Relaxed structures: YVO4

Films of YVO4 with (110) faces were cut to different thicknesses. Each has the bulk's composition, and bare surfaces. The in-plane lattice was held at the bulk's, and all atoms relaxed.

The (110) surface of YVO4 (I41/amd), 5.0 Å film, relaxed in PBEsol (GPAW):
12
Lattice="5.9086 0.001 0 -2.6211 5.2955 0 0 0 17.3717" pbc="T T F"
O 1.282 0.66 6.439
O 2.006 4.636 6.439
V 0 0 7.309
Y 1.644 2.648 7.581
O -0.318 1.457 8.254
O 3.605 3.839 8.254
O 2.637 1.458 9.118
O 0.651 3.838 9.118
Y -1.311 2.648 9.791
V 2.954 0.001 10.062
O 4.236 0.661 10.933
O -0.949 4.636 10.933

The (110) surface of YVO4 (I41/amd), 7.5 Å film, relaxed in PBEsol (GPAW):
18
Lattice="5.9086 0.001 0 -2.6211 5.2955 0 0 0 19.8857" pbc="T T F"
O 1.29 0.669 6.467
O 1.997 4.627 6.467
V 0 0 7.343
Y 1.644 2.648 7.544
O -0.302 1.439 8.301
O 3.589 3.857 8.301
O 2.727 1.42 9.027
O 0.56 3.877 9.027
V 2.954 0.001 9.943
Y -1.311 2.648 9.943
O 4.327 0.427 10.859
O -1.039 4.87 10.859
O 0.22 2.28 11.584
O 3.067 3.017 11.584
Y 0 0 12.342
V 1.644 2.648 12.543
O 1.616 1.195 13.418
O 1.671 4.102 13.418

The (110) surface of YVO4 (I41/amd), 10.1 Å film, relaxed in PBEsol (GPAW):
24
Lattice="5.9086 0.001 0 -2.6211 5.2955 0 0 0 22.3998" pbc="T T F"
O 1.289 0.673 6.458
O 1.999 4.624 6.458
V 0 0 7.329
Y 1.644 2.648 7.554
O -0.309 1.439 8.287
O 3.597 3.857 8.287
O 2.723 1.43 9.045
O 0.565 3.867 9.045
Y -1.311 2.648 9.902
V 2.954 0.001 9.966
O 4.306 0.441 10.895
O -1.018 4.855 10.895
O 0.292 2.208 11.505
O 2.995 3.089 11.505
V 1.644 2.648 12.434
Y 0 0 12.497
O 1.876 1.219 13.355
O 1.412 4.077 13.355
O 4.907 1.209 14.113
O -1.62 4.087 14.113
Y 2.954 0.001 14.846
V -1.311 2.648 15.071
O 3.309 1.976 15.941
O -0.022 3.321 15.941
